Relaxed structures: LiGaTe2

In LiGaTe2, a fraction x of the Ga atoms was replaced by In. Every composition used one cell of 8 atoms with 2 of these sites, and the atoms and the lattice relaxed.

Li2InGaTe4 (I-4), relaxed in LDA (GPAW):
{"group": "I-4", "cell": {"a": 6.272, "c": 12.065}, "sites": [["Ga", "2c", 0, 0.5, 0.25], ["In", "2a", 0, 0, 0], ["Li", "2b", 0, 0, 0.5], ["Li", "2d", 0, 0.5, 0.75], ["Te", "8g", 0.2369, 0.2509, 0.3701]]}
